Relaxed structures: Hf3W3C5

The amount of Ta in Hf3W3C5 was varied, by putting it in place of one Hf atom (site 1 of 2) in cells of 33 and 22 atoms. In each cell the atoms and the lattice relaxed.

Ta substituting for Hf (site 1 of 2) in Hf3W3C5 (Cm), 11.1% Ta, relaxed in r2SCAN (VASP):
33
Lattice="0.8889 -4.7242 5.1507 0.8889 4.7242 5.1507 -7.3107 0 5.1637" pbc="T T T"
Hf -1.883 0 1.369
C -0.935 -1.588 2.635
C -3.637 0 2.648
C -0.935 1.588 2.635
W -0.069 -3.06 3.828
W -5.347 0 3.821
W 0.112 0 3.792
W -0.069 3.06 3.828
C -4.557 -1.527 5.128
C -4.557 1.527 5.128
Hf -3.656 -3.097 6.434
Hf -0.927 -1.611 6.42
Hf -0.927 1.611 6.42
Hf -3.656 3.097 6.434
Ta -3.756 0 6.573
C -5.508 -3.145 7.797
C -2.783 -1.566 7.77
C -5.47 0 7.797
C -0.022 0 7.789
C -2.783 1.566 7.77
C -5.508 3.145 7.797
W -1.926 -3.046 8.976
W -4.637 -1.662 8.991
W -1.744 0 8.958
W -4.637 1.662 8.991
W -1.926 3.046 8.976
C -0.954 -1.551 10.248
C -0.954 1.551 10.248
C -6.417 -1.558 10.258
C -6.417 1.558 10.258
Hf -5.496 -3.103 11.596
Hf -5.496 3.103 11.596
Hf -5.571 0 11.674

Ta substituting for Hf (site 1 of 2) in Hf3W3C5 (Cm), 11.1% Ta, relaxed in PBEsol (VASP):
33
Lattice="0.8852 -4.6963 5.1253 0.8852 4.6963 5.1253 -7.2645 0 5.1354" pbc="T T T"
Hf -1.87 0 1.349
C -0.929 -1.575 2.624
C -3.613 0 2.633
C -0.929 1.575 2.624
W -0.061 -3.048 3.811
W -5.327 0 3.798
W 0.102 0 3.771
W -0.061 3.048 3.811
C -4.529 -1.521 5.097
C -4.529 1.521 5.097
Hf -3.631 -3.081 6.407
Hf -0.921 -1.602 6.394
Hf -0.921 1.602 6.394
Hf -3.631 3.081 6.407
Ta -3.733 0 6.52
C -2.764 -1.555 7.733
C -2.764 1.555 7.733
C -5.472 -3.129 7.759
C -5.432 0 7.76
C -0.018 0 7.751
C -5.472 3.129 7.759
W -1.901 -3.037 8.932
W -4.597 -1.649 8.948
W -1.742 0 8.911
W -4.597 1.649 8.948
W -1.901 3.037 8.932
C -6.376 -1.55 10.202
C -0.947 -1.544 10.193
C -6.376 1.55 10.202
C -0.947 1.544 10.193
Hf -5.46 -3.086 11.541
Hf -5.46 3.086 11.541
Hf -5.533 0 11.604

Ta substituting for Hf (site 1 of 2) in Hf3W3C5 (Cm), 16.7% Ta, relaxed in r2SCAN (VASP):
22
Lattice="-5.4646 0 0.0141 0.8834 -4.7208 5.1392 0.8834 4.7208 5.1392" pbc="T T T"
Ta -1.916 0 1.414
C -0.94 -1.566 2.611
C -3.632 0 2.64
C -0.94 1.566 2.611
W -0.083 -3.052 3.814
W -2.788 -1.653 3.831
W 0.096 0 3.783
W -2.788 1.653 3.831
W -0.083 3.052 3.814
C -1.832 -3.197 5.114
C -4.576 -1.554 5.096
C -4.576 1.554 5.096
C -1.832 3.197 5.114
Hf -3.664 -3.112 6.424
Hf -0.931 -1.626 6.413
Hf -0.931 1.626 6.413
Hf -3.664 3.112 6.424
Hf -3.731 0 6.509
C -2.787 -1.584 7.78
C -0.022 0 7.772
C -2.787 1.584 7.78
W -1.731 0 8.947

Ta substituting for Hf (site 1 of 2) in Hf3W3C5 (Cm), 16.7% Ta, relaxed in PBEsol (VASP):
22
Lattice="-5.4316 0 0.012 0.88 -4.6934 5.114 0.88 4.6934 5.114" pbc="T T T"
Ta -1.906 0 1.387
C -0.934 -1.554 2.601
C -3.607 0 2.629
C -0.934 1.554 2.601
W -0.072 -3.042 3.798
W -2.764 -1.643 3.813
W 0.087 0 3.762
W -2.764 1.643 3.813
W -0.072 3.042 3.798
C -1.821 -3.174 5.085
C -4.548 -1.547 5.066
C -4.548 1.547 5.066
C -1.821 3.174 5.085
Hf -3.641 -3.095 6.396
Hf -0.923 -1.615 6.388
Hf -0.923 1.615 6.388
Hf -3.641 3.095 6.396
Hf -3.706 0 6.465
C -2.767 -1.571 7.742
C -0.018 0 7.734
C -2.767 1.571 7.742
W -1.731 0 8.9
